MgSnZn3O5 (Imm2)

MgSnZn3O5 was modelled from MgCdZn3O5 (Imm2; itself made from ZnO by substitution) by replacing Cd by Sn.

Method
We optimised the atoms and lattice with plane-wave r2SCAN in our DFT code, keeping the symmetry. For comparison we relaxed it with the machine-learned potential SevenNet-l3i5, SOGGA (VASP) and LDA (our DFT code).

Computing times, on virtual CPUs of a shared Intel Xeon server
Method | k-points | One run
r2SCAN (our DFT code) | 9×9×9 | 2.2 min on 2 CPUs
r2SCAN (VASP) | 9×9×9 | not given
SOGGA (VASP) | 9×9×9 | not given
LDA (our DFT code) | 9×9×9 | 2.2 min on 1 CPU
r2SCAN (our DFT code, second run) | 9×9×9 | 2.6 min on 2 CPUs
HSE06 (our DFT code) | 9×9×9 | 3.1 min on 12 CPUs
HISS (our DFT code) | 9×9×9 | 2.8 min on 12 CPUs
SevenNet-l3i5 | n/a | under 1 s on 1 CPU
One run is the wall time to compute the 10-atom cell from scratch, at fixed geometry with those k-points, plus any analysis of its bands, orbitals and charges, which differs between methods.

A machine-learned potential finds that this structure, once disturbed, distorts and gains at least 32 meV per atom. SOGGA is a GGA for solids, which keeps the gradient expansion to second order. The density of states is a broadened average over interpolated bands, and can be 20% or more from the value at the Fermi level itself.

Properties
Property | r2SCAN | SevenNet-l3i5 | SOGGA | LDA
Formation energy (eV/atom) | −1.659 | −1.531 | −1.512 | −1.753
Volume per atom (Å³) | 13.03 | 13.52 | 12.97 | 12.53
Density of states at E_F (states/eV per atom) | 0.02 | n/a | 0.04 | 0.03

It has no band gap in r2SCAN, and the states at the Fermi level are mainly O p and Sn s.

Stability
At 0 K, SevenNet-l3i5 finds it unstable, with imaginary vibration at the zone centre (down to 39i cm⁻¹).

Structure
Orthorhombic, Imm2 (No. 44), with a = 3.278 Å, b = 3.304 Å, c = 24.056 Å
O 2b (0, 1/2, 0.4582), 2b (1/2, 0, 0.3670), 2b (0, 1/2, 0.2321), 2b (1/2, 0, 0.1412), 2b (0, 1/2, 0.0499)
Mg 2a (0, 0, 0.4136)
Zn 2a (0, 0, 0.0047), 2a (0, 0, 0.1871), 2a (0, 0, 0.5960)
Sn 2a (0, 0, 0.8000)